Monoclinic Y2ScAl2InN6 from first principles

This crystal was modelled from Y2Sc3InN6 (C2/m; itself made from ScN by substitution) by replacing 66.7% of the Sc by Al in an ordered pattern.

Method
The geometry is from r2SCAN (VASP, 520 eV cutoff) under symmetry constraints. Values from PBEsol (VASP) and the machine-learned potential PET-OMat-S follow a separate relaxation.

Computing times, on virtual CPUs of a shared Intel Xeon server
Method | k-points | One run
r2SCAN (VASP) | 8×5×8 | 4.2 min on 4 CPUs
PBEsol (VASP) | 8×5×8 | 3.6 min on 2 CPUs
r2SCAN+rVV10 (VASP) | 8×5×8 | 11 min on 2 CPUs
PET-OMat-S | n/a | under 1 s on 1 CPU
One run is the wall time to compute the 12-atom cell from scratch, at fixed geometry with those k-points, plus any analysis of its bands, orbitals and charges, which differs between methods.

Properties
Property | r2SCAN | PBEsol | PET-OMat-S
Band gap (eV) | 1.48 | 0.86 | n/a
Formation energy (eV/atom) | −1.326 | −1.234 | −1.123
Volume per atom (Å³) | 11.82 | 11.58 | 12.03
Bulk modulus (GPa) | n/a | n/a | 131
Harmonic-mean electron mass (m_e) | 0.442 | 0.356 | n/a
Harmonic-mean hole mass (m_e) | 0.44 | 0.37 | n/a

In r2SCAN the gap is indirect; the valence edge is mainly N p; the conduction edge is mainly Y d and Sc d.

Stability
At 0 K, PET-OMat-S finds no imaginary vibration in a supercell of 24 atoms. Its r2SCAN energy of mixing from Y2Sc3InN6 and Y2Al3InN6 in the C2/m structure is +52 meV/atom.

Structure
The crystal is monoclinic (C2/m). Its primitive cell in extended XYZ format, in Å:
12
Lattice="0 -3.1824 0 1.9077 0 -5.2919 6.5329 1.5912 5.2414" pbc="T T T"
N 5.684 0 3.939
N 4.719 -1.591 -1.154
N 2.757 -1.591 -3.99
N 1.996 0 -1.098
N 6.445 -1.591 1.048
N 3.722 0 1.103
Al 2.941 -1.591 -0.067
Al 5.499 0 0.017
Sc 0 0 0
Y 4.705 -1.591 2.593
Y 3.736 0 -2.644
In 0.954 -1.591 -2.646